Relaxed structures: Mo2S3Te

One point defect at a time was put into Mo2S3Te: Te vacancy; Mo-on-Te antisite; Mo interstitial. The perfect cell has 24 atoms. Its lattice was held, and the atoms relaxed.

Mo2S3Te (P3m1), relaxed in r2SCAN+rVV10 (VASP):
{"group": "P3m1", "cell": {"a": 3.26, "c": 12.844}, "sites": [["Mo", "1b", "1/3", "2/3", 0.7425], ["Mo", "1c", "2/3", "1/3", 0.2689], ["S", "1b", "1/3", "2/3", 0.3855], ["S", "1c", "2/3", "1/3", 0.6233], ["S", "1c", "2/3", "1/3", 0.8615], ["Te", "1b", "1/3", "2/3", 0.1182]]}

A neutral Te vacancy in Mo2S3Te (P3m1), 24-atom cell, relaxed in r2SCAN+rVV10 (VASP):
{"group": "P3m1", "cell": {"a": 6.521, "c": 12.844}, "sites": [["Mo", "1a", 0, 0, 0.7429], ["Mo", "1c", "2/3", "1/3", 0.2691], ["Mo", "3d", 0.0001, 0.5, 0.7433], ["Mo", "3d", 0.1588, 0.3176, 0.2685], ["S", "1a", 0, 0, 0.3895], ["S", "1c", "2/3", "1/3", 0.6239], ["S", "1c", "2/3", "1/3", 0.8621], ["S", "3d", 0.0079, 0.5039, 0.383], ["S", "3d", 0.1663, 0.3326, 0.8623], ["S", "3d", 0.1668, 0.3336, 0.624], ["Te", "3d", 0.5009, 0.0017, 0.118]]}

A neutral Te vacancy in Mo2S3Te (P3m1), 24-atom cell, relaxed in rev-vdW-DF2 (VASP):
{"group": "P3m1", "cell": {"a": 6.51, "c": 12.75}, "sites": [["Mo", "1a", 0, 0, 0.7431], ["Mo", "1c", "2/3", "1/3", 0.2691], ["Mo", "3d", 0.0001, 0.5001, 0.7435], ["Mo", "3d", 0.1586, 0.3173, 0.2683], ["S", "1a", 0, 0, 0.3914], ["S", "1c", "2/3", "1/3", 0.6223], ["S", "1c", "2/3", "1/3", 0.864], ["S", "3d", 0.008, 0.504, 0.3845], ["S", "3d", 0.1662, 0.3325, 0.8642], ["S", "3d", 0.1668, 0.3337, 0.6223], ["Te", "3d", 0.5008, 0.0016, 0.1155]]}

A neutral Mo-on-Te antisite in Mo2S3Te (P3m1), 24-atom cell, spin-polarized, relaxed in r2SCAN+rVV10 (VASP):
{"group": "P3m1", "cell": {"a": 6.521, "c": 12.844}, "sites": [["Mo", "1a", 0, 0, 0.1163], ["Mo", "1a", 0, 0, 0.7429], ["Mo", "1c", "2/3", "1/3", 0.2674], ["Mo", "3d", 0.1612, 0.3224, 0.2685], ["Mo", "3d", 0.5001, 0.0003, 0.7447], ["S", "1a", 0, 0, 0.3888], ["S", "1c", "2/3", "1/3", 0.6252], ["S", "1c", "2/3", "1/3", 0.8632], ["S", "3d", 0.1652, 0.3304, 0.8631], ["S", "3d", 0.1673, 0.3345, 0.6249], ["S", "3d", 0.5007, 0.0014, 0.3831], ["Te", "3d", 0.5012, 0.0024, 0.1144]]}

A neutral Mo interstitial in Mo2S3Te (P3m1), 24-atom cell, spin-polarized, relaxed in r2SCAN+rVV10 (VASP) (doubtful: the cells may differ in a second way, such as a distortion that only some of them made, so their differences needn't come from the stated change):
{"group": "P3m1", "cell": {"a": 6.521, "c": 12.844}, "sites": [["Mo", "1a", 0, 0, 0.28], ["Mo", "1a", 0, 0, 0.7482], ["Mo", "1a", 0, 0, 0.9726], ["Mo", "3d", 0.0055, 0.5027, 0.2771], ["Mo", "3d", 0.5054, 0.0107, 0.7439], ["S", "1b", "1/3", "2/3", 0.3957], ["S", "1c", "2/3", "1/3", 0.6226], ["S", "1c", "2/3", "1/3", 0.8652], ["S", "3d", 0.1649, 0.3298, 0.6278], ["S", "3d", 0.1704, 0.3407, 0.8662], ["S", "3d", 0.335, 0.1675, 0.3938], ["Te", "1b", "1/3", "2/3", 0.1237], ["Te", "3d", 0.3344, 0.1672, 0.127]]}

A neutral Mo interstitial in Mo2S3Te (P3m1), 24-atom cell, spin-polarized, relaxed in rev-vdW-DF2 (VASP) (doubtful):
{"group": "P3m1", "cell": {"a": 6.51, "c": 12.75}, "sites": [["Mo", "1a", 0, 0, 0.2816], ["Mo", "1a", 0, 0, 0.7478], ["Mo", "1a", 0, 0, 0.9728], ["Mo", "3d", 0.007, 0.5035, 0.2788], ["Mo", "3d", 0.506, 0.0121, 0.7421], ["S", "1b", "1/3", "2/3", 0.3999], ["S", "1c", "2/3", "1/3", 0.6186], ["S", "1c", "2/3", "1/3", 0.866], ["S", "3d", 0.1644, 0.3288, 0.6248], ["S", "3d", 0.1719, 0.3439, 0.8665], ["S", "3d", 0.3349, 0.1675, 0.397], ["Te", "1b", "1/3", "2/3", 0.1219], ["Te", "3d", 0.3359, 0.1679, 0.1263]]}
